Relaxed structures: K2TlScBr6

In K2TlScBr6 at 8 GPa, every K atom was replaced by Na, Rb or In. Each began in the structure of K2TlScBr6, and the atoms and the lattice relaxed at 8 GPa within its symmetry.

K2TlScBr6 (Fm-3m), at 8 GPa, relaxed in LDA (CP2K):
{"group": "Fm-3m", "cell": {"a": 10.47}, "sites": [["Br", "24e", 0, 0, 0.2361], ["K", "8c", 0.25, 0.25, 0.25], ["Sc", "4a", 0, 0, 0], ["Tl", "4b", 0, 0, 0.5]]}

Na2TlScBr6 (Fm-3m), at 8 GPa, relaxed in PBEsol (GPAW):
{"group": "Fm-3m", "cell": {"a": 10.495}, "sites": [["Br", "24e", 0, 0, 0.237], ["Na", "8c", 0.25, 0.25, 0.25], ["Sc", "4a", 0, 0, 0], ["Tl", "4b", 0, 0, 0.5]]}

Na2TlScBr6 (Fm-3m), at 8 GPa, relaxed in LDA (CP2K):
{"group": "Fm-3m", "cell": {"a": 10.44}, "sites": [["Br", "24e", 0, 0, 0.2362], ["Na", "8c", 0.25, 0.25, 0.25], ["Sc", "4a", 0, 0, 0], ["Tl", "4b", 0, 0, 0.5]]}

Rb2TlScBr6 (Fm-3m), at 8 GPa, relaxed in PBEsol (GPAW):
{"group": "Fm-3m", "cell": {"a": 10.561}, "sites": [["Br", "24e", 0, 0, 0.2364], ["Rb", "8c", 0.25, 0.25, 0.25], ["Sc", "4a", 0, 0, 0], ["Tl", "4b", 0, 0, 0.5]]}

Rb2TlScBr6 (Fm-3m), at 8 GPa, relaxed in LDA (CP2K):
{"group": "Fm-3m", "cell": {"a": 10.497}, "sites": [["Br", "24e", 0, 0, 0.2359], ["Rb", "8c", 0.25, 0.25, 0.25], ["Sc", "4a", 0, 0, 0], ["Tl", "4b", 0, 0, 0.5]]}

In2TlScBr6 (Fm-3m), at 8 GPa, relaxed in PBEsol (GPAW):
{"group": "Fm-3m", "cell": {"a": 10.477}, "sites": [["Br", "24e", 0, 0, 0.237], ["In", "8c", 0.25, 0.25, 0.25], ["Sc", "4a", 0, 0, 0], ["Tl", "4b", 0, 0, 0.5]]}

In2TlScBr6 (Fm-3m), at 8 GPa, relaxed in LDA (CP2K):
{"group": "Fm-3m", "cell": {"a": 10.423}, "sites": [["Br", "24e", 0, 0, 0.2364], ["In", "8c", 0.25, 0.25, 0.25], ["Sc", "4a", 0, 0, 0], ["Tl", "4b", 0, 0, 0.5]]}
